Relaxed structures: Ag3AuSe2

In Ag3AuSe2, one Au atom in 4 was replaced by Zn, Cd or Pb. All runs used one cell of 24 atoms, in which the atoms and the lattice relaxed.

Ag3AuSe2 (R32), relaxed in HSE06:
{"group": "R32", "cell": {"a": 7.416, "c": 8.552}, "sites": [["Ag", "9d", 0, 0.7055, 0], ["Au", "3b", 0, 0, 0.5], ["Se", "6c", 0, 0, 0.2119]]}

Zn substituting for Au in Ag3AuSe2 (R32), 1 in 4, relaxed in r2SCAN:
{"group": "R32", "cell": {"a": 14.698, "c": 8.545}, "sites": [["Ag", "9d", 0, 0.1467, 0], ["Ag", "9d", 0, 0.6496, 0], ["Ag", "18f", 0.0203, 0.1831, 0.3353], ["Au", "9e", 0, 0.4985, 0.5], ["Se", "6c", 0, 0, 0.2156], ["Se", "18f", 0.0008, 0.5, 0.2092], ["Zn", "3b", 0, 0, 0.5]]}

Zn substituting for Au in Ag3AuSe2 (R32), 1 in 4, relaxed in PBEsol:
{"group": "R32", "cell": {"a": 14.469, "c": 8.414}, "sites": [["Ag", "9d", 0, 0.1493, 0], ["Ag", "9d", 0, 0.6511, 0], ["Ag", "18f", 0.0181, 0.1802, 0.3352], ["Au", "9e", 0, 0.4985, 0.5], ["Se", "6c", 0, 0, 0.2077], ["Se", "18f", 0.001, 0.5001, 0.2042], ["Zn", "3b", 0, 0, 0.5]]}

Zn substituting for Au in Ag3AuSe2 (R32), 1 in 4, relaxed in HSE06:
{"group": "R32", "cell": {"a": 14.784, "c": 8.592}, "sites": [["Ag", "9d", 0, 0.1445, 0], ["Ag", "9d", 0, 0.6478, 0], ["Ag", "18f", 0.0218, 0.186, 0.3346], ["Au", "9e", 0, 0.4986, 0.5], ["Se", "6c", 0, 0, 0.218], ["Se", "18f", 0.0008, 0.5002, 0.2123], ["Zn", "3b", 0, 0, 0.5]]}

Cd substituting for Au in Ag3AuSe2 (R32), 1 in 4, relaxed in r2SCAN:
{"group": "R32", "cell": {"a": 14.7, "c": 8.633}, "sites": [["Ag", "9d", 0, 0.1498, 0], ["Ag", "9d", 0, 0.6493, 0], ["Ag", "18f", 0.02, 0.186, 0.3318], ["Au", "9e", 0, 0.4995, 0.5], ["Cd", "3b", 0, 0, 0.5], ["Se", "6c", 0, 0, 0.1988], ["Se", "18f", 0.0024, 0.5014, 0.2106]]}

Cd substituting for Au in Ag3AuSe2 (R32), 1 in 4, relaxed in PBEsol:
{"group": "R32", "cell": {"a": 14.488, "c": 8.488}, "sites": [["Ag", "9d", 0, 0.1519, 0], ["Ag", "9d", 0, 0.6504, 0], ["Ag", "18f", 0.0177, 0.1838, 0.3322], ["Au", "9e", 0, 0.5, 0.5], ["Cd", "3b", 0, 0, 0.5], ["Se", "6c", 0, 0, 0.1935], ["Se", "18f", 0.0019, 0.5013, 0.2053]]}

Cd substituting for Au in Ag3AuSe2 (R32), 1 in 4, relaxed in HSE06:
{"group": "R32", "cell": {"a": 14.797, "c": 8.668}, "sites": [["Ag", "9d", 0, 0.1475, 0], ["Ag", "9d", 0, 0.6472, 0], ["Ag", "18f", 0.0215, 0.1886, 0.3315], ["Au", "9e", 0, 0.4997, 0.5], ["Cd", "3b", 0, 0, 0.5], ["Se", "6c", 0, 0, 0.2008], ["Se", "18f", 0.0023, 0.5014, 0.2137]]}
